Relaxed structures: K2NaNbSe4

The outermost plane of Se on both faces of a (100) film of K2NaNbSe4 was replaced by S or Te. The film has 24 atoms in its cell. They relaxed, at the in-plane lattice that an earlier step gave it.

A (100) film of K2NaNbSe4, about 12 Å thick (on the ordered crystal's own axes), relaxed in PBEsol (GPAW):
24
Lattice="7.968 0 0 0 7.2749 0 0 0 23.7237" pbc="T T F"
Se 2.516 1.353 6.564
Se 5.452 5.922 6.564
Na 3.984 3.637 7.774
Nb 3.984 0 7.881
K 0 3.637 7.867
K 0 0 8.174
Se 5.327 1.493 9.247
Se 2.641 5.782 9.247
Se 1.369 2.219 10.48
Se 6.599 5.056 10.48
Na 0 0 11.862
K 3.984 0 11.862
Nb 0 3.637 11.862
K 3.984 3.637 11.862
Se 6.599 2.219 13.243
Se 1.369 5.056 13.243
Se 2.641 1.493 14.477
Se 5.327 5.782 14.477
K 0 0 15.549
Nb 3.984 0 15.843
K 0 3.637 15.857
Na 3.984 3.637 15.949
Se 5.452 1.353 17.16
Se 2.516 5.922 17.16

A (100) film of K2NaNbSe4, about 12 Å thick (on the ordered crystal's own axes), relaxed in r2SCAN (our DFT code):
24
Lattice="7.968 0 0 0 7.2749 0 0 0 23.7237" pbc="T T F"
Se 2.499 1.351 6.445
Se 5.469 5.924 6.445
Na 3.984 3.637 7.616
Nb 3.984 0 7.763
K 0 3.637 7.796
K 0 0 8.129
Se 5.3 1.516 9.142
Se 2.668 5.759 9.142
Se 1.363 2.201 10.48
Se 6.605 5.073 10.48
Na 0 0 11.862
K 3.984 0 11.862
Nb 0 3.637 11.862
K 3.984 3.637 11.862
Se 6.605 2.201 13.244
Se 1.363 5.073 13.244
Se 2.668 1.516 14.581
Se 5.3 5.759 14.581
K 0 0 15.594
K 0 3.637 15.928
Nb 3.984 0 15.961
Na 3.984 3.637 16.108
Se 5.469 1.351 17.279
Se 2.499 5.924 17.279

A (100) film of K2NaNbSe4, about 12 Å thick (on the ordered crystal's own axes), relaxed in TM (VASP):
24
Lattice="7.968 0 0 0 7.2749 0 0 0 23.7237" pbc="T T F"
Se 2.514 1.364 6.566
Se 5.454 5.911 6.566
K 0 3.637 7.849
Na 3.984 3.637 7.782
Nb 3.984 0 7.885
K 0 0 8.191
Se 5.327 1.513 9.252
Se 2.641 5.762 9.252
Se 1.371 2.2 10.482
Se 6.597 5.075 10.482
Na 0 0 11.862
K 3.984 0 11.862
Nb 0 3.637 11.862
K 3.984 3.637 11.862
Se 6.597 2.2 13.242
Se 1.371 5.075 13.242
Se 2.641 1.513 14.472
Se 5.327 5.762 14.472
K 0 0 15.533
Nb 3.984 0 15.839
K 0 3.637 15.874
Na 3.984 3.637 15.941
Se 5.454 1.364 17.158
Se 2.514 5.911 17.158

A (100) film of K2NaNbSe4, about 12 Å thick (on the ordered crystal's own axes), with S for the outermost Se, relaxed in PBEsol (GPAW):
24
Lattice="7.968 0 0 0 7.2749 0 0 0 23.5986" pbc="T T F"
S 2.59 1.308 6.634
S 5.378 5.967 6.634
Na 3.984 3.637 7.71
Nb 3.984 0 7.841
K 0 3.637 7.852
K 0 0 8.038
Se 5.352 1.502 9.192
Se 2.616 5.773 9.192
Se 1.369 2.216 10.42
Se 6.599 5.059 10.42
Na 0 0 11.799
K 3.984 0 11.799
Nb 0 3.637 11.799
K 3.984 3.637 11.799
Se 6.599 2.216 13.179
Se 1.369 5.059 13.179
Se 2.616 1.502 14.406
Se 5.352 5.773 14.406
K 0 0 15.561
K 0 3.637 15.747
Nb 3.984 0 15.758
Na 3.984 3.637 15.889
S 5.378 1.308 16.965
S 2.59 5.967 16.965

A (100) film of K2NaNbSe4, about 12 Å thick (on the ordered crystal's own axes), with S for the outermost Se, relaxed in r2SCAN (our DFT code):
24
Lattice="7.968 0 0 0 7.2749 0 0 0 23.5986" pbc="T T F"
S 2.577 1.311 6.52
S 5.391 5.964 6.52
Na 3.984 3.637 7.565
Nb 3.984 0 7.727
K 0 3.637 7.784
K 0 0 7.982
Se 5.328 1.521 9.092
Se 2.64 5.754 9.092
Se 1.363 2.2 10.418
Se 6.605 5.075 10.418
Na 0 0 11.799
K 3.984 0 11.799
Nb 0 3.637 11.799
K 3.984 3.637 11.799
Se 6.605 2.2 13.18
Se 1.363 5.075 13.18
Se 2.64 1.521 14.506
Se 5.328 5.754 14.506
K 0 0 15.616
K 0 3.637 15.815
Nb 3.984 0 15.871
Na 3.984 3.637 16.034
S 5.391 1.311 17.079
S 2.577 5.964 17.079

A (100) film of K2NaNbSe4, about 12 Å thick (on the ordered crystal's own axes), with Te for the outermost Se, relaxed in PBEsol (GPAW):
24
Lattice="7.968 0 0 0 7.2749 0 0 0 23.5986" pbc="T T F"
Te 2.411 1.394 6.231
Te 5.557 5.881 6.231
Na 3.984 3.637 7.699
Nb 3.984 0 7.767
K 0 3.637 7.759
K 0 0 8.223
Se 5.289 1.49 9.153
Se 2.679 5.785 9.153
Se 1.372 2.22 10.42
Se 6.596 5.055 10.42
Na 0 0 11.799
K 3.984 0 11.799
Nb 0 3.637 11.799
K 3.984 3.637 11.799
Se 6.596 2.22 13.179
Se 1.372 5.055 13.179
Se 2.679 1.49 14.446
Se 5.289 5.785 14.446
K 0 0 15.376
Nb 3.984 0 15.832
K 0 3.637 15.839
Na 3.984 3.637 15.9
Te 5.557 1.394 17.367
Te 2.411 5.881 17.367

A (100) film of K2NaNbSe4, about 12 Å thick (on the ordered crystal's own axes), with Te for the outermost Se, relaxed in r2SCAN (our DFT code):
24
Lattice="7.968 0 0 0 7.2749 0 0 0 23.5986" pbc="T T F"
Te 2.375 1.38 6.092
Te 5.593 5.895 6.092
Na 3.984 3.637 7.504
Nb 3.984 0 7.634
K 0 3.637 7.698
K 0 0 8.19
Se 5.253 1.521 9.034
Se 2.715 5.754 9.034
Se 1.367 2.201 10.423
Se 6.601 5.073 10.423
Na 0 0 11.799
K 3.984 0 11.799
Nb 0 3.637 11.799
K 3.984 3.637 11.799
Se 6.601 2.201 13.176
Se 1.367 5.073 13.176
Se 2.715 1.521 14.564
Se 5.253 5.754 14.564
K 0 0 15.409
K 0 3.637 15.9
Nb 3.984 0 15.964
Na 3.984 3.637 16.095
Te 5.593 1.38 17.506
Te 2.375 5.895 17.506

A (100) film of K2NaNbSe4, about 12 Å thick (on the ordered crystal's own axes), with Te for the outermost Se, relaxed in TM (VASP):
24
Lattice="7.968 0 0 0 7.2749 0 0 0 23.5986" pbc="T T F"
Te 2.439 1.436 6.239
Te 5.529 5.838 6.239
Nb 3.984 0 7.782
K 0 3.637 7.758
Na 3.984 3.637 7.828
K 0 0 8.201
Se 5.312 1.487 9.176
Se 2.656 5.788 9.176
Se 1.377 2.204 10.421
Se 6.591 5.071 10.421
Na 0 0 11.799
K 3.984 0 11.799
Nb 0 3.637 11.799
K 3.984 3.637 11.799
Se 6.591 2.204 13.178
Se 1.377 5.071 13.178
Se 2.656 1.487 14.422
Se 5.312 5.788 14.422
K 0 0 15.398
Nb 3.984 0 15.817
K 0 3.637 15.84
Na 3.984 3.637 15.771
Te 5.529 1.436 17.359
Te 2.439 5.838 17.359
